Relaxed structures: In3NAs2

The amount of Ge in In3NAs2 was varied, by putting it in place of one As atom (site 1 of 2) in cells of 24 and 12 atoms. In each cell the atoms and the lattice relaxed.

In3NAs2 (P3m1), relaxed in LDA (VASP):
{"group": "P3m1", "cell": {"a": 3.99, "c": 10.002}, "sites": [["As", "1b", "1/3", "2/3", 0.989], ["As", "1c", "2/3", "1/3", 0.3533], ["In", "1a", 0, 0, 0.8798], ["In", "1b", "1/3", "2/3", 0.2468], ["In", "1c", "2/3", "1/3", 0.6152], ["N", "1a", 0, 0, 0.6659]]}

Ge substituting for As (site 1 of 2) in In3NAs2 (P3m1), 12.5% Ge, relaxed in LDA (VASP):
{"group": "P3m1", "cell": {"a": 7.933, "c": 10.08}, "sites": [["As", "1c", "2/3", "1/3", 0.353], ["As", "3d", 0.1669, 0.3338, 0.3554], ["As", "3d", 0.5017, 0.0034, 0.9899], ["Ge", "1a", 0, 0, 0.996], ["In", "1a", 0, 0, 0.2477], ["In", "1b", "1/3", "2/3", 0.8825], ["In", "1c", "2/3", "1/3", 0.6126], ["In", "3d", 0.0005, 0.5003, 0.2463], ["In", "3d", 0.1677, 0.3354, 0.6146], ["In", "3d", 0.3271, 0.1636, 0.876], ["N", "1b", "1/3", "2/3", 0.6694], ["N", "3d", 0.3356, 0.1678, 0.6641]]}

Ge substituting for As (site 1 of 2) in In3NAs2 (P3m1), 25% Ge, relaxed in LDA (VASP):
12
Lattice="3.9365 0 0 -1.9683 3.4091 0 0 0 20.4057" pbc="T T T"
In 0 0 2.547
As 0 2.273 3.691
In 0 2.273 6.302
N 1.968 1.136 6.84
In 1.968 1.136 8.973
As 0 0 10.112
In 0 0 12.682
As 0 2.273 13.794
In 0 2.273 16.417
N 1.968 1.136 16.937
In 1.968 1.136 19.072
Ge 0 0 20.372
